Relaxed structures: Y2CuGa

Films of Y2CuGa with (110) faces were cut to different thicknesses. Each has the bulk's composition, and bare surfaces. The in-plane lattice was held at the bulk's, and all atoms relaxed.

Y2CuGa (Fm-3m), relaxed in PBEsol:
{"group": "Fm-3m", "cell": {"a": 6.982}, "sites": [["Cu", "4a", 0, 0, 0], ["Ga", "4b", 0, 0, 0.5], ["Y", "8c", 0.25, 0.25, 0.25]]}

Y2CuGa (Fm-3m), relaxed in r2SCAN+SOC:
{"group": "Fm-3m", "cell": {"a": 7.058}, "sites": [["Cu", "4a", 0, 0, 0], ["Ga", "4b", 0, 0, 0.5], ["Y", "8c", 0.25, 0.25, 0.25]]}

The (110) surface of Y2CuGa (Fm-3m), 4.9 Å film, relaxed in r2SCAN:
8
Lattice="4.9912 0 0 0 7.0586 0 0 0 15.4685" pbc="T T F"
Y 0 1.772 6.436
Y 0 5.286 6.436
Ga 2.496 0 6.529
Cu 2.496 3.529 6.923
Cu 0 0 8.546
Ga 0 3.529 8.94
Y 2.496 1.757 9.032
Y 2.496 5.302 9.032

The (110) surface of Y2CuGa (Fm-3m), 4.9 Å film, relaxed in PBEsol:
8
Lattice="4.9367 0 0 0 6.9815 0 0 0 15.4685" pbc="T T F"
Y 0 1.76 6.444
Y 0 5.221 6.444
Ga 2.468 0 6.56
Cu 2.468 3.491 6.948
Cu 0 0 8.521
Ga 0 3.491 8.909
Y 2.468 1.73 9.025
Y 2.468 5.251 9.025

The (110) surface of Y2CuGa (Fm-3m), 4.9 Å film, relaxed in r2SCAN+SOC:
8
Lattice="4.9906 0 0 0 7.0577 0 0 0 15.4685" pbc="T T F"
Y 0 1.772 6.433
Y 0 5.286 6.433
Ga 2.495 0 6.535
Cu 2.495 3.529 6.925
Cu 0 0 8.543
Ga 0 3.529 8.934
Y 2.495 1.757 9.035
Y 2.495 5.301 9.035

The (110) surface of Y2CuGa (Fm-3m), 7.4 Å film, relaxed in r2SCAN:
12
Lattice="4.9912 0 0 0 7.0586 0 0 0 17.937" pbc="T T F"
Ga 2.496 0 6.359
Y 0 1.743 6.501
Y 0 5.315 6.501
Cu 2.496 3.529 6.805
Cu 0 0 8.968
Y 2.496 1.737 8.968
Ga 0 3.529 8.968
Y 2.496 5.321 8.968
Cu 2.496 3.529 11.132
Y 0 1.743 11.435
Y 0 5.315 11.435
Ga 2.496 0 11.578

The (110) surface of Y2CuGa (Fm-3m), 7.4 Å film, relaxed in PBEsol:
12
Lattice="4.9367 0 0 0 6.9815 0 0 0 17.937" pbc="T T F"
Ga 2.468 0 6.394
Y 0 1.731 6.529
Y 0 5.251 6.529
Cu 2.468 3.491 6.838
Cu 0 0 8.968
Y 2.468 1.713 8.968
Ga 0 3.491 8.968
Y 2.468 5.269 8.968
Cu 2.468 3.491 11.099
Y 0 1.731 11.408
Y 0 5.251 11.408
Ga 2.468 0 11.543

The (110) surface of Y2CuGa (Fm-3m), 7.4 Å film, relaxed in r2SCAN+SOC:
12
Lattice="4.9906 0 0 0 7.0577 0 0 0 17.937" pbc="T T F"
Ga 2.495 0 6.361
Y 0 1.743 6.501
Y 0 5.314 6.501
Cu 2.495 3.529 6.806
Cu 0 0 8.968
Y 2.495 1.737 8.968
Ga 0 3.529 8.968
Y 2.495 5.321 8.968
Cu 2.495 3.529 11.131
Y 0 1.743 11.436
Y 0 5.314 11.436
Ga 2.495 0 11.576

The (110) surface of Y2CuGa (Fm-3m), 9.9 Å film, relaxed in r2SCAN:
16
Lattice="4.9912 0 0 0 7.0586 0 0 0 20.4054" pbc="T T F"
Ga 2.496 0 6.429
Y 0 1.739 6.43
Y 0 5.32 6.43
Cu 2.496 3.529 6.815
Cu 0 0 8.813
Ga 0 3.529 8.845
Y 2.496 1.752 9.028
Y 2.496 5.307 9.028
Y 0 1.777 11.377
Y 0 5.281 11.377
Ga 2.496 0 11.56
Cu 2.496 3.529 11.593
Cu 0 0 13.59
Y 2.496 1.791 13.975
Ga 0 3.529 13.976
Y 2.496 5.268 13.975

The (110) surface of Y2CuGa (Fm-3m), 9.9 Å film, relaxed in PBEsol:
16
Lattice="4.9367 0 0 0 6.9815 0 0 0 20.4054" pbc="T T F"
Ga 2.468 0 6.499
Y 0 1.729 6.459
Y 0 5.253 6.459
Cu 2.468 3.491 6.87
Cu 0 0 8.788
Ga 0 3.491 8.842
Y 2.468 1.731 9.054
Y 2.468 5.25 9.054
Y 0 1.76 11.352
Y 0 5.222 11.352
Ga 2.468 0 11.564
Cu 2.468 3.491 11.617
Cu 0 0 13.536
Y 2.468 1.762 13.947
Ga 0 3.491 13.906
Y 2.468 5.22 13.947

The (110) surface of Y2CuGa (Fm-3m), 9.9 Å film, relaxed in r2SCAN+SOC:
16
Lattice="4.9906 0 0 0 7.0577 0 0 0 20.4054" pbc="T T F"
Ga 2.495 0 6.432
Y 0 1.739 6.431
Y 0 5.318 6.431
Cu 2.495 3.529 6.817
Cu 0 0 8.809
Ga 0 3.529 8.845
Y 2.495 1.752 9.029
Y 2.495 5.306 9.029
Y 0 1.777 11.377
Y 0 5.281 11.377
Ga 2.495 0 11.561
Cu 2.495 3.529 11.596
Cu 0 0 13.589
Y 2.495 1.79 13.975
Ga 0 3.529 13.973
Y 2.495 5.268 13.975

The (110) surface of Y2CuGa (Fm-3m), 12.3 Å film, relaxed in r2SCAN:
20
Lattice="4.9912 0 0 0 7.0586 0 0 0 22.8739" pbc="T T F"
Ga 2.496 0 6.41
Y 0 1.755 6.447
Y 0 5.304 6.447
Cu 2.496 3.529 6.783
Cu 0 0 8.793
Ga 0 3.529 8.887
Y 2.496 1.758 8.979
Y 2.496 5.301 8.979
Ga 2.496 0 11.437
Y 0 1.772 11.437
Cu 2.496 3.529 11.437
Y 0 5.287 11.437
Y 2.496 1.758 13.895
Y 2.496 5.301 13.895
Ga 0 3.529 13.987
Cu 0 0 14.081
Cu 2.496 3.529 16.091
Y 0 1.755 16.427
Y 0 5.304 16.427
Ga 2.496 0 16.464

The (110) surface of Y2CuGa (Fm-3m), 12.3 Å film, relaxed in PBEsol:
20
Lattice="4.9367 0 0 0 6.9815 0 0 0 22.8739" pbc="T T F"
Ga 2.468 0 6.476
Y 0 1.745 6.498
Y 0 5.236 6.498
Cu 2.468 3.491 6.842
Cu 0 0 8.793
Ga 0 3.491 8.913
Y 2.468 1.736 9.008
Y 2.468 5.246 9.008
Ga 2.468 0 11.437
Y 0 1.751 11.437
Cu 2.468 3.491 11.437
Y 0 5.231 11.437
Y 2.468 1.736 13.866
Y 2.468 5.246 13.866
Ga 0 3.491 13.961
Cu 0 0 14.081
Cu 2.468 3.491 16.032
Ga 2.468 0 16.398
Y 0 1.745 16.376
Y 0 5.236 16.376

The (110) surface of Y2CuGa (Fm-3m), 12.3 Å film, relaxed in r2SCAN+SOC:
20
Lattice="4.9906 0 0 0 7.0577 0 0 0 22.8739" pbc="T T F"
Ga 2.495 0 6.41
Y 0 1.754 6.447
Y 0 5.304 6.447
Cu 2.495 3.529 6.784
Cu 0 0 8.794
Ga 0 3.529 8.888
Y 2.495 1.757 8.98
Y 2.495 5.3 8.98
Ga 2.495 0 11.437
Y 0 1.772 11.437
Cu 2.495 3.529 11.437
Y 0 5.286 11.437
Y 2.495 1.757 13.894
Y 2.495 5.3 13.894
Ga 0 3.529 13.986
Cu 0 0 14.08
Cu 2.495 3.529 16.09
Y 0 1.754 16.427
Y 0 5.304 16.427
Ga 2.495 0 16.463
